Relaxed structures: CdZnSe2

In CdZnSe2, every Se atom was replaced by S or Te. Each began in the structure of CdZnSe2, and the atoms and the lattice relaxed within its symmetry.

CdZnSe2 (Cm), relaxed in r2SCAN (VASP):
{"group": "Cm", "cell": {"a": 15.391, "b": 4.152, "c": 7.25, "beta": 117.45}, "sites": [["Cd", "2a", 0.005, 0.5, 0.1699], ["Cd", "2a", 0.245, 0.5, 0.0763], ["Se", "2a", 0.1776, 0, 0.8258], ["Se", "2a", 0.1978, 0.5, 0.3835], ["Se", "2a", 0.4368, 0, 0.759], ["Se", "2a", 0.4375, 0.5, 0.2846], ["Zn", "2a", 0.2545, 0, 0.5912], ["Zn", "2a", 0.4958, 0.5, 0.6597]]}

CdZnS2 (Cm), relaxed in r2SCAN (VASP):
{"group": "Cm", "cell": {"a": 14.673, "b": 3.963, "c": 6.937, "beta": 117.46}, "sites": [["Cd", "2a", 0.0048, 0.5, 0.1695], ["Cd", "2a", 0.245, 0.5, 0.0759], ["S", "2a", 0.1772, 0, 0.8236], ["S", "2a", 0.1986, 0.5, 0.3851], ["S", "2a", 0.4366, 0, 0.7581], ["S", "2a", 0.438, 0.5, 0.2876], ["Zn", "2a", 0.2539, 0, 0.5899], ["Zn", "2a", 0.4959, 0.5, 0.6603]]}

CdZnTe2 (Cm), relaxed in r2SCAN (VASP):
{"group": "Cm", "cell": {"a": 16.568, "b": 4.458, "c": 7.767, "beta": 117.48}, "sites": [["Cd", "2a", 0.0043, 0.5, 0.1695], ["Cd", "2a", 0.2462, 0.5, 0.0777], ["Te", "2a", 0.179, 0, 0.8297], ["Te", "2a", 0.1958, 0.5, 0.3785], ["Te", "2a", 0.4366, 0, 0.7603], ["Te", "2a", 0.4375, 0.5, 0.2827], ["Zn", "2a", 0.2539, 0, 0.5896], ["Zn", "2a", 0.4968, 0.5, 0.6619]]}

CdZnTe2 (Cm), relaxed in PBEsol (VASP):
{"group": "Cm", "cell": {"a": 16.424, "b": 4.422, "c": 7.695, "beta": 117.51}, "sites": [["Cd", "2a", 0.0044, 0.5, 0.169], ["Cd", "2a", 0.2462, 0.5, 0.078], ["Te", "2a", 0.1789, 0, 0.8304], ["Te", "2a", 0.1959, 0.5, 0.3788], ["Te", "2a", 0.4366, 0, 0.76], ["Te", "2a", 0.4375, 0.5, 0.2818], ["Zn", "2a", 0.2538, 0, 0.5903], ["Zn", "2a", 0.4967, 0.5, 0.6617]]}

CdZnS2 (Cm), held on the lattice of CdZnSe2, relaxed in r2SCAN (VASP):
{"group": "Cm", "cell": {"a": 15.392, "b": 4.152, "c": 7.25, "beta": 117.45}, "sites": [["Cd", "2a", 0.0043, 0.5, 0.1728], ["Cd", "2a", 0.2458, 0.5, 0.0765], ["S", "2a", 0.1787, 0, 0.8268], ["S", "2a", 0.1974, 0.5, 0.3821], ["S", "2a", 0.4365, 0, 0.7582], ["S", "2a", 0.4385, 0.5, 0.2874], ["Zn", "2a", 0.2532, 0, 0.5887], ["Zn", "2a", 0.4956, 0.5, 0.6575]]}

CdZnS2 (Cm), held on the lattice of CdZnSe2, relaxed in PBEsol (VASP):
{"group": "Cm", "cell": {"a": 15.301, "b": 4.128, "c": 7.2, "beta": 117.51}, "sites": [["Cd", "2a", 0.0038, 0.5, 0.1719], ["Cd", "2a", 0.2458, 0.5, 0.0772], ["S", "2a", 0.179, 0, 0.8276], ["S", "2a", 0.1969, 0.5, 0.3813], ["S", "2a", 0.4365, 0, 0.7582], ["S", "2a", 0.4384, 0.5, 0.2867], ["Zn", "2a", 0.2532, 0, 0.5885], ["Zn", "2a", 0.4963, 0.5, 0.6587]]}
